Sc2AlGaW2O12 (P-3)

Sc2AlGaW2O12 was built from ScInWO6 (P-31c) by replacing In by Al, then replacing 50% of the Al by Ga in an ordered pattern.

The geometry is from HSE06 (our DFT code, 420 eV cutoff) under symmetry constraints. Values from r2SCAN (our DFT code) and the machine-learned potential PET-OMat-S follow a separate relaxation.

Computing times, on virtual CPUs of a shared Intel Xeon server
Method | k-points | One run
HSE06 (our DFT code) | 5×5×3 | 3.6 min on 2 CPUs
r2SCAN (our DFT code) | 5×5×3 | 1.8 min on 1 CPU
TPSS (VASP) | 5×5×3 | not given
DD-RSH-CAM (our DFT code) | 3×3×2 | 3.3 min on 1 CPU
G0W0@r2SCAN (VASP) | 3×3×2 | not given
evGW0@r2SCAN (VASP) | 3×3×2 | not given
PET-OMat-S | n/a | under 1 s on 1 CPU
One run is the wall time to compute the 18-atom cell from scratch, at fixed geometry with those k-points, plus any analysis of its bands, orbitals and charges, which differs between methods. One run of DD-RSH-CAM (our DFT code) leaves out the run for its permittivity.

Spin-orbit coupling is left out of the properties listed below, though the crystal holds W.

The crystal is trigonal (P-3). Its primitive cell in POSCAR format:
Sc2AlGaW2O12
1.0
5.068 0 0
-2.534 4.389 0
0 0 8.5525
O Sc Ga Al W
12 2 1 1 2
Direct
0.0346 0.3402 0.6248
0.9654 0.6598 0.3752
0.6598 0.6945 0.6248
0.3402 0.3055 0.3752
0.3055 0.9654 0.6248
0.6945 0.0346 0.3752
0.6527 0.9778 0.8707
0.3473 0.0222 0.1293
0.3251 0.3473 0.8707
0.6749 0.6527 0.1293
0.0222 0.6749 0.8707
0.9778 0.3251 0.1293
0.3333 0.6667 0.2671
0.6667 0.3333 0.7329
0 0 0
0 0 0.5
0.6667 0.3333 0.247
0.3333 0.6667 0.753

Property | HSE06 | r2SCAN | PET-OMat-S
Band gap (eV) | 3.77 | 2.70 | n/a
Formation energy (eV/atom) | −2.555 | −2.734 | n/a
Volume per atom (Å³) | 10.57 | 10.59 | 11.04
Bulk modulus (GPa) | n/a | n/a | 173

In HSE06 the gap is indirect. The self-consistent evGW0@r2SCAN in the program VASP gives a band gap of 4.14 eV. The hybrid DD-RSH-CAM in our DFT code disagrees on the band gap, giving 4.79 eV.

At 0 K, HSE06 finds no imaginary vibration at the zone centre.